Relaxed structures: Zr3RhPd2Al3

Films of Zr3RhPd2Al3 with (10-10) faces were cut to different thicknesses. Each has the bulk's composition, and bare surfaces. Indices refer to the conventional cell of the ordered crystal (P-62m). The in-plane lattice was held at the bulk's, and all atoms relaxed.

Zr3RhPd2Al3 (P-62m), relaxed in r2SCAN:
{"group": "P-62m", "cell": {"a": 7.089, "c": 3.63}, "sites": [["Al", "3g", 0, 0.7487, 0.5], ["Pd", "2d", "1/3", "2/3", 0.5], ["Rh", "1a", 0, 0, 0], ["Zr", "3f", 0, 0.4037, 0]]}

Zr3RhPd2Al3 (P-62m), relaxed in PBEsol:
{"group": "P-62m", "cell": {"a": 7.063, "c": 3.587}, "sites": [["Al", "3g", 0, 0.746, 0.5], ["Pd", "2d", "1/3", "2/3", 0.5], ["Rh", "1a", 0, 0, 0], ["Zr", "3f", 0, 0.4022, 0]]}

The (10-10) surface of Zr3RhPd2Al3 (P-62m), 6.2 Å film, relaxed in r2SCAN:
9
Lattice="7.0888 0 0 0 3.6304 0 0 0 17.9345" pbc="T T F"
Zr 4.924 0 6.67
Pd 7.044 1.815 7.026
Al 2.608 1.815 7.39
Zr 0.757 0 8.967
Rh 3.688 0 8.967
Al 5.392 1.815 8.967
Al 2.608 1.815 10.544
Pd 7.044 1.815 10.908
Zr 4.924 0 11.264

The (10-10) surface of Zr3RhPd2Al3 (P-62m), 6.2 Å film, relaxed in PBEsol:
9
Lattice="7.0633 0 0 0 3.5863 0 0 0 17.9345" pbc="T T F"
Zr 4.924 0 6.684
Pd 7.022 1.793 7.021
Al 2.584 1.793 7.385
Zr 0.735 0 8.967
Rh 3.667 0 8.967
Al 5.386 1.793 8.967
Al 2.584 1.793 10.55
Pd 7.022 1.793 10.913
Zr 4.924 0 11.25

The (10-10) surface of Zr3RhPd2Al3 (P-62m), 12.4 Å film, relaxed in r2SCAN:
18
Lattice="7.0888 0 0 0 3.6304 0 0 0 24.1153" pbc="T T F"
Zr 4.865 0 6.742
Pd 7.004 1.815 7.037
Al 2.576 1.815 7.355
Zr 0.724 0 8.934
Rh 3.6 0 8.99
Al 5.354 1.815 9.075
Al 2.699 1.815 10.526
Pd 0.045 1.815 11.016
Zr 5.032 0 11.516
Zr 1.487 0 12.599
Pd 3.59 1.815 13.1
Al 6.244 1.815 13.589
Al 1.81 1.815 15.04
Rh 0.056 0 15.125
Zr 4.269 0 15.181
Al 6.12 1.815 16.76
Pd 3.459 1.815 17.078
Zr 1.321 0 17.373

The (10-10) surface of Zr3RhPd2Al3 (P-62m), 12.4 Å film, relaxed in PBEsol:
18
Lattice="7.0633 0 0 0 3.5863 0 0 0 24.1153" pbc="T T F"
Zr 4.876 0 6.761
Pd 6.99 1.793 7.046
Al 2.56 1.793 7.347
Zr 0.721 0 8.944
Rh 3.581 0 8.992
Al 5.35 1.793 9.083
Al 2.673 1.793 10.546
Pd 0.038 1.793 11.023
Zr 4.997 0 11.504
Zr 1.465 0 12.612
Pd 3.569 1.793 13.092
Al 6.205 1.793 13.569
Al 1.818 1.793 15.032
Rh 0.049 0 15.124
Zr 4.252 0 15.172
Al 6.092 1.793 16.768
Pd 3.458 1.793 17.069
Zr 1.344 0 17.354

The (10-10) surface of Zr3RhPd2Al3 (P-62m), 18.5 Å film, relaxed in r2SCAN:
27
Lattice="7.0888 0 0 0 3.6304 0 0 0 30.2961" pbc="T T F"
Zr 4.845 0 6.755
Pd 6.986 1.815 7.054
Al 2.558 1.815 7.381
Zr 0.706 0 8.957
Rh 3.586 0 9.01
Al 5.34 1.815 9.084
Al 2.663 1.815 10.546
Pd 0.019 1.815 11.041
Zr 5.008 0 11.515
Zr 1.475 0 12.654
Pd 3.584 1.815 13.108
Al 6.253 1.815 13.601
Rh 0.029 0 15.148
Zr 4.268 0 15.148
Al 1.812 1.815 15.148
Al 6.253 1.815 16.695
Pd 3.584 1.815 17.188
Zr 1.475 0 17.642
Zr 5.008 0 18.781
Pd 0.019 1.815 19.255
Al 2.663 1.815 19.75
Al 5.34 1.815 21.213
Zr 0.706 0 21.339
Rh 3.586 0 21.286
Al 2.558 1.815 22.915
Pd 6.986 1.815 23.242
Zr 4.845 0 23.541

The (10-10) surface of Zr3RhPd2Al3 (P-62m), 18.5 Å film, relaxed in PBEsol:
27
Lattice="7.0633 0 0 0 3.5863 0 0 0 30.2961" pbc="T T F"
Zr 4.861 0 6.786
Pd 6.976 1.793 7.074
Al 2.546 1.793 7.384
Zr 0.706 0 8.979
Rh 3.571 0 9.022
Al 5.339 1.793 9.105
Al 2.642 1.793 10.575
Pd 0.018 1.793 11.059
Zr 4.976 0 11.519
Zr 1.455 0 12.676
Pd 3.564 1.793 13.113
Al 6.21 1.793 13.591
Rh 0.022 0 15.148
Zr 4.255 0 15.148
Al 1.819 1.793 15.148
Al 6.21 1.793 16.705
Pd 3.564 1.793 17.183
Zr 1.455 0 17.621
Zr 4.976 0 18.777
Pd 0.018 1.793 19.237
Al 2.642 1.793 19.721
Al 5.339 1.793 21.191
Zr 0.706 0 21.317
Rh 3.571 0 21.274
Al 2.546 1.793 22.912
Pd 6.976 1.793 23.222
Zr 4.861 0 23.51
